KHI2 (R-3m)

This crystal was built from TlHCl2 (R-3m) by replacing Tl by K, then replacing Cl by I.

We optimised the atoms and lattice with plane-wave r2SCAN in our DFT code, keeping the symmetry. We then ran RPA@r2SCAN (VASP) on the result. For comparison we relaxed it with the hybrid HSE06 (VASP) and PBEsol (our DFT code).

Computing times, on virtual CPUs of a shared AMD EPYC server
Method | k-points | One run
r2SCAN (our DFT code) | 6×6×6 | 30 s on 1 CPU
PBEsol (our DFT code) | 6×6×6 | 25 s on 1 CPU
r2SCAN+D3(BJ) (our DFT code) | 6×6×6 | 23 s on 1 CPU
DD-r2SCANH (our DFT code) | 3×3×3 | 36 s on 1 CPU
HSE06 (VASP) | 3×3×3 | not given
RPA@r2SCAN (VASP) | n/a | not given
One run is the wall time to compute the 4-atom cell from scratch, at fixed geometry with those k-points, plus any analysis of its bands, orbitals and charges, which differs between methods. One run of DD-r2SCANH (our DFT code) leaves out the run for its permittivity. Semilocal runs correct the energies, forces and stresses of HSE06 (VASP) for a coarse k-mesh, and a single run's time leaves them out. The RPA's time for a cell covers about twenty starts of its program, on the primitive cell and several k-meshes, which count as one run.

Spin-orbit coupling is left out of the properties listed below, though the crystal holds I. The formation energy's elemental references include the I2 molecule. The RPA's numerical error is about 5 meV per atom in a crystal with a clear gap and 15 in one without, or at times three times that, so it doesn't resolve smaller differences. The HSE06 k-mesh is coarse, which can put its gap about 0.05 eV off.

The crystal is trigonal, R-3m (No. 166, hexagonal axes), with a = 5.457 Å, c = 21.413 Å. Its sites are H 3b (0, 0, 1/2); I 6c (0, 0, 0.4109); K 3a (0, 0, 0). K has 6 I at 3.56 Å.

Property | r2SCAN | HSE06 | PBEsol | RPA@r2SCAN
Band gap (eV) | 4.39 | 4.74 | 3.87 | n/a
Formation energy (eV/atom) | −0.935 | −0.852 | −0.881 | −0.890
Volume per atom (Å³) | 46.02 | 47.15 | 45.03 | n/a
Mean static permittivity | 10.1 | n/a | 7.7 | n/a
Bulk modulus (GPa) | n/a | 7 | n/a | n/a
Harmonic-mean electron mass (m_e) | 0.573 | 0.423 | 0.454 | n/a

In r2SCAN the gap is nearly direct; the valence edge is mainly I p. The hybrid DD-r2SCANH in our DFT code disagrees on the band gap, giving 6.42 eV. The cohesive energies that follow leave out zero-point motion and spin-orbit coupling. Auxiliary-field quantum Monte Carlo (AFQMC, in our DFT code with VASP) gives a cohesive energy of 2.27 ± 0.05 eV/atom at the r2SCAN geometry, while PBEsol gives 2.33, r2SCAN gives 2.24, Hartree-Fock gives 1.48 and the RPA on Hartree-Fock's orbitals gives 2.08.

At 0 K, r2SCAN finds no imaginary vibration at the zone centre, though PBEsol finds almost no stiffness against one strain.